Relaxed structures: W2MoSi6

Films of W2MoSi6 with (100) faces were cut to different thicknesses. Each has the bulk's composition, and bare surfaces. Indices refer to the conventional cell of the ordered crystal (C2/m). On the tetragonal axes of the simpler crystal in which Mo and W aren't told apart, (100) is of the type {001}. The in-plane lattice was held at the bulk's, and all atoms relaxed.

The (100) surface of W2MoSi6 (C2/m), 3.9 Å film, relaxed in PBEsol (GPAW):
9
Lattice="3.2047 0 0 0 9.6068 0 0 0 15.5881" pbc="T T F"
Si 0 3.191 6.558
Si 0 6.417 6.558
Si 0 9.604 6.571
W 1.602 1.606 7.808
W 1.602 4.798 7.78
Mo 1.602 8.006 7.794
Si 0 3.213 9.03
Si 0 6.407 9.017
Si 0 9.594 9.03

The (100) surface of W2MoSi6 (C2/m), 7.8 Å film, relaxed in PBEsol (GPAW):
18
Lattice="3.2047 0 0 0 9.6068 0 0 0 19.5007" pbc="T T F"
Si 0 3.198 6.578
Si 0 6.411 6.594
Si 0 9.604 6.593
W 1.602 1.602 7.83
W 1.602 4.802 7.827
Mo 1.602 8.004 7.826
Si 0 3.204 9.118
Si 0 6.41 9.119
Si 0 9.6 9.119
Si 1.602 1.6 10.382
Si 1.602 4.81 10.382
Si 1.602 8 10.382
W 0 0.001 11.674
W 0 3.201 11.671
Mo 0 6.406 11.675
Si 1.602 1.606 12.923
Si 1.602 4.806 12.908
Si 1.602 7.999 12.907

The (100) surface of W2MoSi6 (C2/m), 11.7 Å film, relaxed in PBEsol (GPAW):
27
Lattice="3.2047 0 0 0 9.6068 0 0 0 23.4133" pbc="T T F"
Si 0 -0.001 6.588
Si 0 3.2 6.577
Si 0 6.407 6.589
W 1.602 1.603 7.821
W 1.602 4.802 7.822
Mo 1.602 8.005 7.815
Si 0 3.204 9.1
Si 0 6.408 9.099
Si 0 9.6 9.097
Si 1.602 1.596 10.394
Si 1.602 4.811 10.397
Si 1.602 8.002 10.397
W 0 3.203 11.708
Mo 0 6.404 11.707
W 0 9.606 11.705
Si 1.602 1.606 13.019
Si 1.602 4.806 13.017
Si 1.602 7.998 13.016
Si 0 3.209 14.316
Si 0 6.401 14.315
Si 0 9.604 14.313
W 1.602 1.599 15.592
Mo 1.602 4.804 15.598
W 1.602 8.007 15.591
Si 0 0.002 16.836
Si 0 3.203 16.825
Si 0 6.402 16.824

The (100) surface of W2MoSi6 (C2/m), 15.7 Å film, relaxed in PBEsol (GPAW):
36
Lattice="3.2047 0 0 0 9.6068 0 0 0 27.3259" pbc="T T F"
Si 0 0 6.575
Si 0 3.199 6.563
Si 0 6.407 6.575
W 1.602 1.602 7.822
W 1.602 4.802 7.82
Mo 1.602 8.005 7.815
Si 0 3.204 9.093
Si 0 6.408 9.091
Si 0 9.6 9.091
Si 1.602 1.597 10.387
Si 1.602 4.811 10.388
Si 1.602 8.002 10.388
W 0 3.203 11.705
Mo 0 6.404 11.702
W 0 9.605 11.703
Si 1.602 1.606 12.998
Si 1.602 4.807 12.994
Si 1.602 7.997 12.993
Si 0 3.211 14.332
Si 0 6.401 14.332
Si 0 9.602 14.328
W 1.602 1.602 15.623
Mo 1.602 4.803 15.624
W 1.602 8.004 15.621
Si 0 0.004 16.939
Si 0 3.206 16.938
Si 0 6.397 16.938
Si 1.602 1.607 18.235
Si 1.602 4.799 18.235
Si 1.602 8.003 18.233
Mo 0 3.203 19.511
W 0 6.405 19.506
W 0 9.605 19.504
Si 1.602 1.601 20.751
Si 1.602 4.8 20.75
Si 1.602 8.008 20.763
